Tetragonal NbZrTa2O8 from first principles

This crystal was derived from HfZrTi2O8 (P-4m2; itself made from HfO2 by substitution) by replacing Ti by Ta, then replacing Hf by Nb.

Method
PBE: plane-wave DFT (VASP), gave the structure
MACE-MPA-0: machine-learned potential, relaxed for itself

Computing times, on virtual CPUs of a shared server
Method | k-points | One run
PBE (VASP) | 9×9×3 | 3.5 min on 1 CPU
r2SCAN (VASP) | 9×9×3 | 4.5 min on 2 CPUs
MACE-MPA-0 | n/a | under 1 s on 1 CPU
One run is the wall time to compute the 12-atom cell from scratch, at fixed geometry with those k-points, plus any analysis of its bands, orbitals and charges, which differs between methods.

A machine-learned potential finds that this structure, once disturbed, distorts and gains at least 120 meV per atom. The density of states is a broadened average over interpolated bands, and can be 20% or more from the value at the Fermi level itself. The orbitals' densities at the program's own Fermi level add up to more than the PBE density of states. Two such values in three are over 10% too low, and some by half.

Properties
Property | Method and value
Formation energy (eV/atom) | PBE gives −2.585, MACE-MPA-0 gives −2.768
Volume per atom (Å³) | PBE gives 10.67, MACE-MPA-0 gives 11.00
Density of states within 0.4 eV of E_F (states/eV per atom) | PBE gives 0.68

It has no band gap in PBE, and the states at the Fermi level are mainly Ta d and Nb d.

Stability
At 0 K, MACE-MPA-0 finds it unstable, with imaginary vibration at the zone centre (down to 129i cm⁻¹).

Structure
The crystal is tetragonal (P-4m2). Its primitive cell in fractional coordinates:
a, b, c = 3.566, 3.566, 10.072 Å; α, β, γ = 90°, 90°, 90°
O 0 0.5 0.3635
O 0.5 0 0.3792
O 0.5 0 0.1378
O 0 0.5 0.1263
O 0 0.5 0.8622
O 0.5 0 0.8737
O 0.5 0 0.6365
O 0 0.5 0.6208
Ta 0.5 0.5 0.2428
Ta 0.5 0.5 0.7572
Zr 0 0 0.5
Nb 0 0 0